Triclinic Ba2Zn2Se3S from first principles

This crystal was modelled from BaZnSe2 (P42/m) by replacing 25% of the Se by S in an ordered pattern, then rearranging the S and Se atoms into a pattern of space group P1.

Method
VASP relaxed the cell in HSE06, with PBE PAW potentials (S, Zn, Se, Ba_sv_GW), a 520 eV cutoff, Gaussian smearing of 0.02 eV, 25% exact exchange screened at 0.2 1/Å, and energies, forces and stresses corrected to twice the k-points along each axis by r2SCAN's change. A copy was also relaxed with r2SCAN (VASP).

Computing times, on virtual CPUs of a shared Intel Xeon server
Method | k-points | One run
HSE06 (VASP) | 2×2×2 | not given
r2SCAN (VASP) | 4×4×4 | not given
GLLB-SC (GPAW) | 4×4×4 | 3.5 min on 6 CPUs
SCAN+rVV10 (VASP) | 4×4×4 | not given
r2SCAN0 (VASP) | 2×2×2 | not given
One run is the wall time to compute the 16-atom cell from scratch, at fixed geometry with those k-points, plus any analysis of its bands, orbitals and charges, which differs between methods. Semilocal runs correct the energies, forces and stresses of HSE06 (VASP) for a coarse k-mesh, and a single run's time leaves them out.

The formation energy's elemental references include the S8 molecule. The HSE06 k-mesh is coarse, which can put its gap about 0.05 eV off.

Structure
The crystal is triclinic (P1). Its primitive cell in fractional coordinates:
a, b, c = 8.974, 8.973, 8.977 Å; α, β, γ = 69.34°, 69.32°, 107.14°
Zn 0.8731 0.8763 0.0018
Zn 0.3722 0.3744 0.0025
Zn 0.6222 0.6252 0.0026
Zn 0.1232 0.1252 0.0017
S 0.9439 0.1866 0.8705
S 0.4335 0.3074 0.7605
Se 0.44 0.6991 0.8606
Se 0.0604 0.8022 0.1362
Se 0.5566 0.3017 0.1425
Se 0.9452 0.8099 0.744
Se 0.0489 0.1893 0.2612
Se 0.5478 0.6947 0.2578
Ba 0.2481 0.2512 0.5109
Ba 0.7458 0.7401 0.5039
Ba 0.5108 0.0136 0.9853
Ba 0.9999 0.4956 0.994

Stability
At 0 K, the machine-learned potential PET-OMat-S+D3(BJ) finds no imaginary vibration at the zone centre.

Properties
Property | Method and value
Band gap (eV) | HSE06 gives 2.87, r2SCAN gives 2.35
Formation energy (eV/atom) | HSE06 gives −1.492, r2SCAN gives −1.526
Volume per atom (Å³) | HSE06 gives 34.72, r2SCAN gives 34.59

In HSE06 the gap is indirect; the valence edge is mainly Se p. GLLB-SC in the program GPAW disagrees on the band gap, giving 4.11 eV. r2SCAN0 typically makes a semiconductor's gap 0.7 eV too wide. The hybrid r2SCAN0 in the program VASP disagrees on the band gap, giving 3.73 eV.